Trigonal HfTaNb from first principles

This crystal was modelled from TiTaNb (P3m1) by replacing Ti by Hf.

PBEsol: plane-wave DFT (our DFT code), gave the structure
PET-OMat-S: machine-learned potential, relaxed for itself

Computing times, on virtual CPUs of a shared AMD EPYC server
Method | k-points | One run
PBEsol (our DFT code) | 9×9×13 | 29 s on 1 CPU
r2SCAN (our DFT code) | 9×9×13 | 60 s on 1 CPU
TASK (VASP) | 9×9×13 | not given
HSE06 (our DFT code) | 7×7×11 | 60 s on 2 CPUs
PET-OMat-S | n/a | under 1 s on 1 CPU
PBEsol+DMFT (w2dynamics) | 20×14×14 | not given
One run is the wall time to compute the 3-atom cell from scratch, at fixed geometry with those k-points, plus any analysis of its bands, orbitals and charges, which differs between methods. DMFT's k-points and times are for primitive cells, which can have fewer atoms, and one run covers its bands and all the iterations of its loop.

The plasma energy is the unscreened one, from the bands' slopes on the Fermi surface, which was sampled on a fine grid of its own, and not on the k-mesh. It is not the plasmon's energy, which is shifted by transitions between bands. Among metals that have been measured, Drude fits to optical data mostly come within 10% of such values for simple and noble metals. They are up to about 40% lower for transition metals and their compounds, and lower still for strongly correlated ones. The mean over directions is a root mean square. Spin-orbit coupling can matter with Hf and Ta: in tests on metals with 5d elements, it lowered the plasma energy by 5% typically and 17% at most. The resistivity is only the part that phonons cause in a perfect, ordered crystal, by the Boltzmann equation with harmonic phonons and no thermal expansion. In tests, half of 74 compounds measured 1.1 to 2 times r2SCAN's value, or 1.2 to 2.1 times PBEsol's, in part from their defects. A quarter measured more, carbides often several times as much, and a few about a third less than was computed. Spin-orbit coupling is left out, and can matter with Hf or Ta: in tests with Ta, W, Re, Ir and Pt, leaving it out put the resistivity 4 to 36% low. With a mean free path under about 3 nm a real metal's resistivity begins to saturate. That is left out, and may be why PBEsol puts titanium's and vanadium's about 25% high. Vanadium's is 60% high in r2SCAN, which makes its coupling too strong. The mean over directions is the inverse of the mean conductivity, and is near a polycrystal's value.

Method | Formation energy (eV/atom) | Volume per atom (Å³) | Resistivity from phonons at 300 K (mean over directions), in μΩ cm | Drude plasma energy (mean over directions), in eV
PBEsol | 0.061 | 18.75 | 51.6 | 5.07
PET-OMat-S | 0.050 | 19.49 | n/a | n/a

It has no band gap in PBEsol, and the states at the Fermi level are mainly Nb d, Ta d and Hf d. It has none in HSE06 either. Dynamical mean-field theory (PBEsol+DMFT in w2dynamics; U = 3 eV and J = 0.48 eV on Nb d) describes the paramagnet at 600 K. Such results depend on U and J. The paramagnet is a Fermi liquid. It has a mass enhancement of 1.1 and no large unscreened d moment.

A sample of this composition has been made, with a cell that fits Im-3m (Senga et al., 2026).

At 0 K, PBEsol finds no imaginary vibration in a supercell of 135 atoms. In PBEsol it is unstable against its elements.

Trigonal, P3m1 (No. 156), with a = 4.697 Å, c = 2.945 Å
Hf 1a (0, 0, 0.998)
Nb 1c (2/3, 1/3, 0.346)
Ta 1b (1/3, 2/3, 0.594)